Computed properties of Rh5NiIn6 (P2/m)

The starting structure is a calculated one from the Alexandria database (agm006099710).

The geometry is from r2SCAN (our DFT code, 500 eV cutoff) under symmetry constraints. Single-point runs followed with the hybrid HSE06 (our DFT code). Values from PBEsol (our DFT code) and the machine-learned potential PET-OMat-S follow a separate relaxation.

Computing times, on virtual CPUs of a shared AMD EPYC server
Method | k-points | One run
r2SCAN (our DFT code) | 7×5×4 | 1.7 min on 1 CPU
r2SCAN (VASP) | 7×5×4 | not given
PBEsol (our DFT code) | 7×5×4 | 68 s on 1 CPU
r2SCAN+rVV10 (our DFT code) | 7×5×4 | 59 s on 1 CPU
HSE06 (our DFT code) | 7×5×4 | 3.1 min on 6 CPUs
HSEsol (our DFT code) | 7×5×4 | 2 min on 6 CPUs
PET-OMat-S | n/a | under 1 s on 1 CPU
One run is the wall time to compute the 12-atom cell from scratch, at fixed geometry with those k-points, plus any analysis of its bands, orbitals and charges, which differs between methods.

The properties listed below are for a state with no moment on Ni. HSE06 tends to make a metal's bands too wide and its moments too large, so a GGA is often nearer to measurement. The density of states is a broadened average over interpolated bands, and can be 20% or more from the value at the Fermi level itself.

Monoclinic, P2/m (No. 10), with a = 4.593 Å, b = 6.203 Å, c = 7.064 Å, β = 103.8°
Ni 1a (0, 0, 0)
Rh 1b (0, 1/2, 0), 2m (0.323, 0, 0.668), 2n (0.328, 1/2, 2/3)
In 2j (1/2, 0.247, 0), 4o (0.171, 0.249, 0.331)

At 0 K, PBEsol finds no imaginary vibration at the zone centre.

Property | Method and value
Formation energy (eV/atom) | r2SCAN gives −0.437, PBEsol gives −0.371, PET-OMat-S gives −0.343
Volume per atom (Å³) | r2SCAN gives 16.28, PBEsol gives 16.05, PET-OMat-S gives 16.80
Bulk modulus (GPa) | PBEsol gives 168, PET-OMat-S gives 140
Density of states within 0.4 eV of E_F (states/eV per atom) | r2SCAN gives 0.40, HSE06 gives 0.29, PBEsol gives 0.42
Shear modulus (GPa) | PBEsol gives 60, PET-OMat-S gives 45
Debye temperature from elasticity (K) | PBEsol gives 312, PET-OMat-S gives 272
Highest phonon at Γ (cm⁻¹) | PBEsol gives 207, PET-OMat-S gives 192

It has no band gap in r2SCAN. It has none in HSE06 or HSEsol either.